InAlSSe (Pm)

InAlSSe was derived from InGaSSe (Pm; itself made from InSe by substitution) by replacing Ga by Al.

The geometry is from PBE+D3(BJ) (GPAW, 550 eV cutoff) under symmetry constraints. Single-point runs followed with the hybrid HSE06+D3(BJ) (VASP). Values from the machine-learned potential MACE-MPA-0+D3(BJ) follow a separate relaxation.

Computing times, on virtual CPUs of a shared server
Method | k-points | One run
PBE+D3(BJ) (GPAW) | 4×7×2 | 3.2 min on 6 CPUs
r2SCAN+D4 (VASP) | 4×7×2 | not given
HSE06+D3(BJ) (VASP) | 2×4×1 | not given
MACE-MPA-0+D3(BJ) | n/a | under 1 s on 1 CPU
One run is the wall time to compute the 16-atom cell from scratch, at fixed geometry with those k-points, plus any analysis of its bands, orbitals and charges, which differs between methods.

The formation energy's elemental references include the S8 molecule.

Monoclinic, Pm (No. 6), with a = 6.568 Å, b = 3.795 Å, c = 16.193 Å, β = 90.1°
S 1a (0.834, 0, 0.6655), 1a (0.167, 0, 0.8562), 1b (0.333, 1/2, 0.6664), 1b (0.333, 1/2, 0.3419)
Al 1a (0.842, 0, 0.9171), 1a (0.837, 0, 0.0749), 1b (0.326, 1/2, 0.9165), 1b (0.331, 1/2, 0.0748)
Se 1b (0.667, 1/2, 0.8485), 1b (0.666, 1/2, 0.1439), 1a (0.832, 0, 0.3311), 1a (0.169, 0, 0.1472)
In 1b (0.000, 1/2, 0.5897), 1b (0.001, 1/2, 0.4182), 1a (0.499, 0, 0.5900), 1a (0.498, 0, 0.4181)

Property | PBE+D3(BJ) | HSE06+D3(BJ) | MACE-MPA-0+D3(BJ)
Band gap (eV) | 1.18 | 1.86 | n/a
Formation energy (eV/atom) | −0.632 | n/a | −0.637
Volume per atom (Å³) | 25.22 | n/a | 25.67
Bulk modulus (GPa) | n/a | n/a | 32

In PBE+D3(BJ) the gap is direct; the valence edge is mainly Se p and S p.

At 0 K, MACE-MPA-0+D3(BJ) finds no imaginary vibration in a supercell of 64 atoms.